Relaxed structures: Zn2SnSiO6

In Zn2SnSiO6, one Zn atom in 8 (6-fold site) was replaced by Al, Cu or Ga. All runs used one cell of 40 atoms, in which the atoms and the lattice relaxed.

Al substituting for Zn (6-fold site) in Zn2SnSiO6 (R3), 1 in 8, relaxed in PBE (VASP):
{"group": "R3", "cell": {"a": 10.312, "c": 13.854}, "sites": [["Al", "3a", 0, 0, 0.3594], ["O", "9b", 0.0074, 0.3194, 0.4253], ["O", "9b", 0.0115, 0.8365, 0.4234], ["O", "9b", 0.0145, 0.8587, 0.0939], ["O", "9b", 0.0273, 0.6937, 0.5731], ["O", "9b", 0.028, 0.1957, 0.5787], ["O", "9b", 0.1362, 0.0003, 0.2519], ["O", "9b", 0.1687, 0.4747, 0.5754], ["O", "9b", 0.179, 0.6959, 0.4206], ["Si", "3a", 0, 0, 0.157], ["Si", "9b", 0.0023, 0.4992, 0.156], ["Sn", "3a", 0, 0, 0.8416], ["Sn", "9b", 0.1663, 0.334, 0.182], ["Zn", "3a", 0, 0, 0.6213], ["Zn", "9b", 0.0005, 0.5007, 0.3692], ["Zn", "9b", 0.0051, 0.5023, 0.6242]]}

Cu substituting for Zn (6-fold site) in Zn2SnSiO6 (R3), 1 in 8, spin-polarized, relaxed in PBE (VASP):
{"group": "R3", "cell": {"a": 10.268, "c": 13.944}, "sites": [["Cu", "3a", 0, 0, 0.3639], ["O", "9b", 0.0093, 0.3184, 0.424], ["O", "9b", 0.0102, 0.8186, 0.4241], ["O", "9b", 0.0147, 0.8581, 0.0907], ["O", "9b", 0.0266, 0.1932, 0.5765], ["O", "9b", 0.0267, 0.6925, 0.5764], ["O", "9b", 0.1405, 0.0004, 0.2429], ["O", "9b", 0.166, 0.4737, 0.576], ["O", "9b", 0.1769, 0.1516, 0.757], ["Si", "3a", 0, 0, 0.1564], ["Si", "9b", 0, 0.4997, 0.1567], ["Sn", "3a", 0, 0, 0.8466], ["Sn", "9b", 0.1665, 0.8325, 0.1802], ["Zn", "3a", 0, 0, 0.626], ["Zn", "9b", 0.0005, 0.5004, 0.3694], ["Zn", "9b", 0.1666, 0.3336, 0.9619]]}

Ga substituting for Zn (6-fold site) in Zn2SnSiO6 (R3), 1 in 8, relaxed in PBE (VASP):
{"group": "R3", "cell": {"a": 10.328, "c": 13.95}, "sites": [["Ga", "3a", 0, 0, 0.3634], ["O", "9b", 0.0008, 0.6401, 0.2408], ["O", "9b", 0.0098, 0.32, 0.4255], ["O", "9b", 0.0108, 0.8281, 0.4236], ["O", "9b", 0.0147, 0.8586, 0.0924], ["O", "9b", 0.0275, 0.1945, 0.5775], ["O", "9b", 0.1389, 0.0016, 0.2477], ["O", "9b", 0.1688, 0.4743, 0.5763], ["O", "9b", 0.1795, 0.6938, 0.4229], ["Si", "3a", 0, 0, 0.1554], ["Si", "9b", 0.0003, 0.4986, 0.1575], ["Sn", "3a", 0, 0, 0.8433], ["Sn", "9b", 0.1657, 0.3333, 0.1809], ["Zn", "3a", 0, 0, 0.623], ["Zn", "9b", 0.0011, 0.5005, 0.3696], ["Zn", "9b", 0.0052, 0.5034, 0.6236]]}
